Relaxed structures: Ag6Cu5Al

One point defect at a time was put into Ag6Cu5Al: Cu vacancy (next to 4 Ag and 8 Cu); O interstitial. The perfect cell has 36 atoms. Its lattice was held, and the atoms relaxed.

Ag6Cu5Al (Amm2), relaxed in r2SCAN:
{"group": "Amm2", "cell": {"a": 8.974, "b": 2.794, "c": 14.145}, "sites": [["Ag", "2a", 0, 0, 0.2199], ["Ag", "2a", 0, 0, 0.8898], ["Ag", "2b", 0.5, 0, 0.1017], ["Ag", "2b", 0.5, 0, 0.787], ["Ag", "4c", 0.2515, 0, 0.666], ["Al", "2a", 0, 0, 0.5494], ["Cu", "2b", 0.5, 0, 0.445], ["Cu", "4c", 0.2517, 0, 0.9941], ["Cu", "4c", 0.256, 0, 0.3435]]}

Ag6Cu5Al (Amm2), relaxed in PBEsol:
{"group": "Amm2", "cell": {"a": 8.913, "b": 2.777, "c": 13.99}, "sites": [["Ag", "2a", 0, 0, 0.221], ["Ag", "2a", 0, 0, 0.8916], ["Ag", "2b", 0.5, 0, 0.1031], ["Ag", "2b", 0.5, 0, 0.7868], ["Ag", "4c", 0.2508, 0, 0.6653], ["Al", "2a", 0, 0, 0.551], ["Cu", "2b", 0.5, 0, 0.4452], ["Cu", "4c", 0.2543, 0, 0.9936], ["Cu", "4c", 0.2549, 0, 0.3417]]}

Ag6Cu5Al (Amm2), relaxed in r2SCAN+rVV10:
{"group": "Amm2", "cell": {"a": 8.929, "b": 2.781, "c": 14.059}, "sites": [["Ag", "2a", 0, 0, 0.22], ["Ag", "2a", 0, 0, 0.8899], ["Ag", "2b", 0.5, 0, 0.1023], ["Ag", "2b", 0.5, 0, 0.787], ["Ag", "4c", 0.2515, 0, 0.6661], ["Al", "2a", 0, 0, 0.5495], ["Cu", "2b", 0.5, 0, 0.4452], ["Cu", "4c", 0.2523, 0, 0.994], ["Cu", "4c", 0.2556, 0, 0.343]]}

A neutral Cu vacancy (next to 4 Ag and 8 Cu) in Ag6Cu5Al (Amm2), 36-atom cell, relaxed in r2SCAN:
{"group": "Amm2", "cell": {"a": 8.974, "b": 8.381, "c": 14.145}, "sites": [["Ag", "2a", 0, 0, 0.4505], ["Ag", "2a", 0, 0, 0.7769], ["Ag", "2b", 0.5, 0, 0.5588], ["Ag", "2b", 0.5, 0, 0.8914], ["Ag", "4c", 0.2515, 0, 0.0106], ["Ag", "4d", 0, 0.1646, 0.9495], ["Ag", "4d", 0, 0.1686, 0.2805], ["Ag", "4e", 0.5, 0.1619, 0.365], ["Ag", "4e", 0.5, 0.1645, 0.0795], ["Ag", "8f", 0.2582, 0.169, 0.4934], ["Al", "2a", 0, 0, 0.1229], ["Al", "4d", 0, 0.166, 0.6161], ["Cu", "4c", 0.2499, 0, 0.6676], ["Cu", "4c", 0.2515, 0, 0.3189], ["Cu", "4e", 0.5, 0.1472, 0.7232], ["Cu", "8f", 0.2434, 0.1831, 0.1722], ["Cu", "8f", 0.2571, 0.1601, 0.8234]]}

A neutral Cu vacancy (next to 4 Ag and 8 Cu) in Ag6Cu5Al (Amm2), 36-atom cell, relaxed in PBEsol:
{"group": "Amm2", "cell": {"a": 8.913, "b": 8.331, "c": 13.99}, "sites": [["Ag", "2a", 0, 0, 0.4488], ["Ag", "2a", 0, 0, 0.7751], ["Ag", "2b", 0.5, 0, 0.5577], ["Ag", "2b", 0.5, 0, 0.89], ["Ag", "4c", 0.2508, 0, 0.0093], ["Ag", "4d", 0, 0.1649, 0.9478], ["Ag", "4d", 0, 0.1683, 0.2782], ["Ag", "4e", 0.5, 0.1623, 0.3669], ["Ag", "4e", 0.5, 0.1647, 0.076], ["Ag", "8f", 0.2564, 0.1687, 0.4954], ["Al", "2a", 0, 0, 0.1204], ["Al", "4d", 0, 0.1665, 0.6149], ["Cu", "4c", 0.2508, 0, 0.3219], ["Cu", "4c", 0.2524, 0, 0.6686], ["Cu", "4e", 0.5, 0.1493, 0.7226], ["Cu", "8f", 0.2476, 0.1799, 0.1731], ["Cu", "8f", 0.2558, 0.1609, 0.8251]]}

A neutral Cu vacancy (next to 4 Ag and 8 Cu) in Ag6Cu5Al (Amm2), 36-atom cell, relaxed in r2SCAN+rVV10:
{"group": "Amm2", "cell": {"a": 8.929, "b": 8.344, "c": 14.059}, "sites": [["Ag", "2a", 0, 0, 0.4502], ["Ag", "2a", 0, 0, 0.7768], ["Ag", "2b", 0.5, 0, 0.5582], ["Ag", "2b", 0.5, 0, 0.8911], ["Ag", "4c", 0.2514, 0, 0.0099], ["Ag", "4d", 0, 0.1647, 0.9492], ["Ag", "4d", 0, 0.1686, 0.2804], ["Ag", "4e", 0.5, 0.162, 0.3652], ["Ag", "4e", 0.5, 0.1644, 0.0788], ["Ag", "8f", 0.258, 0.169, 0.4937], ["Al", "2a", 0, 0, 0.1226], ["Al", "4d", 0, 0.1663, 0.616], ["Cu", "4c", 0.2504, 0, 0.6677], ["Cu", "4c", 0.2515, 0, 0.3196], ["Cu", "4e", 0.5, 0.1477, 0.7229], ["Cu", "8f", 0.2446, 0.1816, 0.1726], ["Cu", "8f", 0.2567, 0.16, 0.8239]]}

A neutral O interstitial in Ag6Cu5Al (Amm2), 36-atom cell, relaxed in r2SCAN:
37
Lattice="0 -4.1907 -7.0724 0 -4.1907 7.0724 -8.9744 0 0" pbc="T T T"
Ag -4.474 -4.156 -5.586
Ag -6.725 -5.55 -4.75
Ag -2.263 -5.55 -4.691
Ag -8.969 -4.122 -4.007
Ag -4.503 -5.55 -2.963
Ag -4.481 -2.747 -2.989
Cu -2.269 -6.99 -2.264
Cu -2.269 -4.109 -2.264
Cu -6.676 -6.97 -2.228
Cu -6.676 -4.13 -2.228
Cu -6.666 -1.359 -2.217
Cu -2.27 -1.359 -2.237
Ag -8.918 -5.55 -1.71
Ag -0.005 -2.783 -1.499
Cu -4.478 -7.008 -0.762
Cu -4.478 -4.091 -0.762
Cu -4.499 -1.359 -0.75
Cu -2.502 -5.55 -0.265
Cu -6.574 -5.55 -0.146
Cu -6.644 -2.736 -0.107
Cu -2.325 -2.71 -0.114
Al -8.66 -7.031 0.715
O -0.675 -5.55 0.671
Al -8.66 -4.069 0.715
Al -0.142 -1.359 0.709
Ag -4.46 -5.55 1.458
Ag -4.474 -2.753 1.486
Ag -2.271 -6.954 2.402
Ag -6.677 -6.932 2.397
Ag -6.677 -4.167 2.397
Ag -2.271 -4.145 2.402
Ag -8.969 -2.787 3.066
Ag -8.945 -5.55 3.261
Ag -4.481 -4.162 4.083
Ag -0.005 -4.126 5.574
Cu -6.644 -4.173 6.965
Cu -2.325 -4.199 6.958

A neutral O interstitial in Ag6Cu5Al (Amm2), 36-atom cell, relaxed in PBEsol:
37
Lattice="0 -4.1656 -6.995 0 -4.1656 6.995 -8.9133 0 0" pbc="T T T"
Ag -4.444 -4.133 -5.51
Ag -6.679 -5.517 -4.691
Ag -2.242 -5.517 -4.648
Ag -8.907 -4.101 -3.949
Ag -4.445 -2.73 -2.962
Ag -4.461 -5.517 -2.927
Cu -2.243 -6.951 -2.258
Cu -2.243 -4.082 -2.258
Cu -6.634 -6.926 -2.222
Cu -6.634 -4.107 -2.222
Cu -6.623 -1.351 -2.208
Cu -2.246 -1.351 -2.226
Ag -8.857 -5.517 -1.664
Ag -8.911 -2.76 -1.478
Cu -4.459 -6.969 -0.751
Cu -4.459 -4.064 -0.751
Cu -4.459 -1.351 -0.741
Cu -2.498 -5.517 -0.267
Cu -6.536 -5.517 -0.136
Cu -6.592 -2.716 -0.101
Cu -2.309 -2.705 -0.107
Al -8.614 -6.995 0.719
O -0.708 -5.517 0.663
Al -8.614 -4.039 0.719
Al -0.13 -1.351 0.715
Ag -4.433 -5.517 1.455
Ag -4.444 -2.734 1.485
Ag -6.634 -6.892 2.364
Ag -2.247 -6.913 2.358
Ag -6.634 -4.141 2.364
Ag -2.247 -4.12 2.358
Ag -8.907 -2.767 3.046
Ag -8.882 -5.517 3.214
Ag -4.445 -4.138 4.033
Ag -8.911 -4.108 5.517
Cu -6.592 -4.152 6.893
Cu -2.309 -4.162 6.888

A neutral O interstitial in Ag6Cu5Al (Amm2), 36-atom cell, relaxed in r2SCAN+rVV10:
37
Lattice="0 -4.1718 -7.0297 0 -4.1718 7.0297 -8.9293 0 0" pbc="T T T"
Ag -4.451 -4.139 -5.545
Ag -6.687 -5.525 -4.708
Ag -2.249 -5.525 -4.663
Ag -8.923 -4.104 -3.978
Ag -4.456 -2.734 -2.974
Ag -4.474 -5.525 -2.938
Cu -2.254 -6.963 -2.259
Cu -2.254 -4.087 -2.259
Cu -6.645 -6.939 -2.218
Cu -6.645 -4.11 -2.218
Cu -6.633 -1.353 -2.21
Cu -2.256 -1.353 -2.228
Ag -8.878 -5.525 -1.691
Ag -0.004 -2.768 -1.495
Cu -4.463 -6.983 -0.755
Cu -4.463 -4.066 -0.755
Cu -4.47 -1.353 -0.744
Cu -2.499 -5.525 -0.273
Cu -6.546 -5.525 -0.142
Cu -6.611 -2.716 -0.102
Cu -2.309 -2.702 -0.11
Al -8.622 -7 0.709
O -0.691 -5.525 0.677
Al -8.622 -4.05 0.709
Al -0.126 -1.353 0.707
Ag -4.438 -5.525 1.451
Ag -4.451 -2.739 1.484
Ag -6.644 -6.901 2.381
Ag -2.256 -6.922 2.379
Ag -6.644 -4.148 2.381
Ag -2.256 -4.127 2.379
Ag -8.923 -2.773 3.052
Ag -8.899 -5.525 3.234
Ag -4.456 -4.144 4.055
Ag -0.004 -4.11 5.535
Cu -6.611 -4.162 6.928
Cu -2.309 -4.176 6.92
